Computed properties of CaZrAs2Si2 (Imm2)

This crystal was built from BaZrGe2Si2 (Imm2; itself made from CeGeSi by substitution) by replacing Ba by Ca, then replacing Ge by Sn, then replacing Sn by As.

Structure relaxed by PBE in the program VASP. Relaxed separately: the machine-learned potential PET-OMat-S.

Computing times, on virtual CPUs of a shared server
Method | k-points | One run
PBE (VASP) | 10×10×10 | 4.2 min on 1 CPU
PET-OMat-S | n/a | under 1 s on 1 CPU
One run is the wall time to compute the 6-atom cell from scratch, at fixed geometry with those k-points, plus any analysis of its bands, orbitals and charges, which differs between methods.

A machine-learned potential finds that this structure, once disturbed, distorts and gains at least 284 meV per atom. The density of states is a broadened average over interpolated bands, and can be 20% or more from the value at the Fermi level itself.

Orthorhombic, Imm2 (No. 44), with a = 3.661 Å, b = 3.667 Å, c = 18.587 Å
Si 2a (0, 0, 0.4931), 2b (0, 1/2, 0.2637)
As 2a (0, 0, 0.6767), 2b (0, 1/2, 0.4054)
Zr 2b (1/2, 0, 0.3165)
Ca 2a (0, 0, 0.0885)

Formation energy (eV/atom): PBE gives −0.326, PET-OMat-S gives −0.313
Volume per atom (Å³): PBE gives 20.79, PET-OMat-S gives 20.89
Density of states at E_F (states/eV per atom): PBE gives 0.49

It has no band gap in PBE.

At 0 K, PET-OMat-S finds it unstable, with imaginary vibration at the zone centre (down to 58i cm⁻¹).